Relaxed structures: HfTe2

Sheets with different numbers of (0001) layers were taken from layered HfTe2, stacked as in the bulk. Each sheet stands free in vacuum, and its atoms and in-plane lattice relaxed.

A sheet of HfTe2 (P-3m1), 4 layers, relaxed in PBE+D3(BJ) (VASP):
12
Lattice="3.8848 0 0 -1.9424 3.3643 0 0 0 36.2277" pbc="T T F"
Te 1.942 1.121 6.404
Hf 0 0 8.209
Te 0 2.243 10
Te 1.942 1.121 13.023
Hf 0 0 14.816
Te 0 2.243 16.608
Te 1.942 1.121 19.619
Hf 0 0 21.411
Te 0 2.243 23.205
Te 1.942 1.121 26.228
Hf 0 0 28.018
Te 0 2.243 29.824
